Relaxed structures: Ru4Co2Cu2Al7

The amount of Mo in Ru4Co2Cu2Al7 was varied, by putting it in place of one Ru atom (next to 7 Al, 2 Co, 2 Cu and 3 Ru) in cells of 30 and 15 atoms. In each cell the atoms and the lattice relaxed.

Ru4Co2Cu2Al7 (Cm), spin-polarized, relaxed in r2SCAN (doubtful):
{"group": "Cm", "cell": {"a": 14.396, "b": 3.071, "c": 9.182, "beta": 102.22}, "sites": [["Al", "2a", 0.193, 0, 0.732], ["Al", "2a", 0.1963, 0, 0.3869], ["Al", "2a", 0.201, 0, 0.0798], ["Al", "2a", 0.3043, 0.5, 0.9382], ["Al", "2a", 0.3105, 0.5, 0.5965], ["Al", "2a", 0.4955, 0.5, 0.9903], ["Al", "2a", 0.4959, 0.5, 0.3297], ["Co", "2a", 0.0031, 0, 0.6694], ["Co", "2a", 0.2973, 0.5, 0.2741], ["Cu", "2a", 0.0966, 0.5, 0.1934], ["Cu", "2a", 0.1032, 0.5, 0.5351], ["Ru", "2a", 0.1087, 0.5, 0.8783], ["Ru", "2a", 0.3922, 0, 0.794], ["Ru", "2a", 0.3981, 0, 0.1346], ["Ru", "2a", 0.4043, 0, 0.4677]]}

Mo substituting for Ru (next to 7 Al, 2 Co, 2 Cu and 3 Ru) in Ru4Co2Cu2Al7 (Cm), 25% Mo, spin-polarized, relaxed in PBEsol:
15
Lattice="0 -2.9453 0 -7.4579 1.4726 0.0038 1.9886 0 -8.9978" pbc="T T T"
Al -5.307 -1.473 -8.964
Al -2.664 -1.473 -8.426
Mo 0.159 -1.473 -7.828
Ru -4.299 0 -7.108
Al -1.559 0 -6.475
Co 1.286 0 -6.077
Al -3.607 -1.473 -5.24
Cu -0.381 -1.473 -4.857
Ru -5.249 0 -4.135
Al -2.048 0 -3.509
Al -6.809 -1.473 -2.923
Co -3.77 -1.473 -2.64
Cu -1.037 -1.473 -1.671
Ru -5.568 0 -1.278
Al -2.902 0 -0.819

Mo substituting for Ru (next to 7 Al, 2 Co, 2 Cu and 3 Ru) in Ru4Co2Cu2Al7 (Cm), 25% Mo, spin-polarized, relaxed in r2SCAN (doubtful):
15
Lattice="0 -3.0234 0 -7.3853 1.5117 0.005 1.9708 0 -8.9995" pbc="T T T"
Al -5.261 -1.512 -8.973
Al -2.645 -1.512 -8.441
Mo 0.164 -1.512 -7.835
Ru -4.222 0 -7.106
Al -1.559 0 -6.508
Co 1.245 0 -6.053
Al -3.514 -1.512 -5.261
Cu -0.422 -1.512 -4.851
Ru -5.137 0 -4.164
Al -2.057 0 -3.501
Al -6.694 -1.512 -2.947
Co -3.764 -1.512 -2.568
Cu -1.024 -1.512 -1.704
Ru -5.567 0 -1.251
Al -2.86 0 -0.795
